Relaxed structures: Ag2I3

Hydrostatic pressure was applied to Ag2I3. The atoms and the lattice relaxed at each pressure.

Ag2I3 (R-3c), unstable to distortion according to a learned potential, relaxed in LDA (SIESTA) (doubtful: it relaxed to a cell whose proportions differ from the given one's by over 8%):
{"group": "R-3c", "cell": {"a": 7.375, "c": 18.372}, "sites": [["Ag", "12c", 0, 0, 0.1668], ["I", "18e", 0, 0.3351, 0.25]]}

Ag2I3 (R-3c), at 1.5 GPa, relaxed in r2SCAN (our DFT code):
{"group": "R-3c", "cell": {"a": 7.302, "c": 20.116}, "sites": [["Ag", "12c", 0, 0, 0.1635], ["I", "18e", 0, 0.3285, 0.75]]}

Ag2I3 (R-3c), at 1.5 GPa, relaxed in PBEsol (our DFT code):
{"group": "R-3c", "cell": {"a": 7.215, "c": 19.474}, "sites": [["Ag", "12c", 0, 0, 0.1641], ["I", "18e", 0, 0.3299, 0.75]]}

Ag2I3 (R-3c), at 1.5 GPa, relaxed in LDA (SIESTA) (doubtful: it relaxed to a cell whose proportions differ from the given one's by over 8%):
{"group": "R-3c", "cell": {"a": 7.319, "c": 18.136}, "sites": [["Ag", "12c", 0, 0, 0.1682], ["I", "18e", 0, 0.3389, 0.25]]}

Ag2I3 (R-3c), at 3 GPa, relaxed in r2SCAN (our DFT code):
{"group": "R-3c", "cell": {"a": 7.21, "c": 19.91}, "sites": [["Ag", "12c", 0, 0, 0.1657], ["I", "18e", 0, 0.3338, 0.25]]}

Ag2I3 (R-3c), at 3 GPa, relaxed in PBEsol (our DFT code):
{"group": "R-3c", "cell": {"a": 7.131, "c": 19.259}, "sites": [["Ag", "12c", 0, 0, 0.1677], ["I", "18e", 0, 0.3378, 0.25]]}

Ag2I3 (R-3c), at 3 GPa, relaxed in LDA (SIESTA) (doubtful: it relaxed to a cell whose proportions differ from the given one's by over 8%):
{"group": "R-3c", "cell": {"a": 7.262, "c": 17.978}, "sites": [["Ag", "12c", 0, 0, 0.169], ["I", "18e", 0, 0.3418, 0.25]]}

Ag2I3 (R-3c), at 4.5 GPa, relaxed in r2SCAN (our DFT code):
{"group": "R-3c", "cell": {"a": 7.11, "c": 19.814}, "sites": [["Ag", "12c", 0, 0, 0.1685], ["I", "18e", 0, 0.3401, 0.25]]}

Ag2I3 (R-3c), at 4.5 GPa, relaxed in PBEsol (our DFT code):
{"group": "R-3c", "cell": {"a": 6.974, "c": 19.465}, "sites": [["Ag", "12c", 0, 0, 0.1717], ["I", "18e", 0, 0.3471, 0.25]]}

Ag2I3 (R-3c), at 4.5 GPa, relaxed in LDA (SIESTA) (doubtful: it relaxed to a cell whose proportions differ from the given one's by over 8%):
{"group": "R-3c", "cell": {"a": 7.184, "c": 17.98}, "sites": [["Ag", "12c", 0, 0, 0.17], ["I", "18e", 0, 0.3446, 0.75]]}
